Relaxed structures: Ce2TiO6

In Ce2TiO6, every Ti atom was replaced by Sn or Hf. Each began in the structure of Ce2TiO6, and the atoms and the lattice relaxed within its symmetry.

Ce2HfO6 (P-3m1), unstable to distortion according to a learned potential, relaxed in PBEsol (VASP):
{"group": "P-3m1", "cell": {"a": 3.747, "c": 9.058}, "sites": [["Ce", "2d", "1/3", "2/3", 0.676], ["Hf", "1a", 0, 0, 0], ["O", "2c", 0, 0, 0.2333], ["O", "2d", "1/3", "2/3", 0.4122], ["O", "2d", "1/3", "2/3", 0.9318]]}
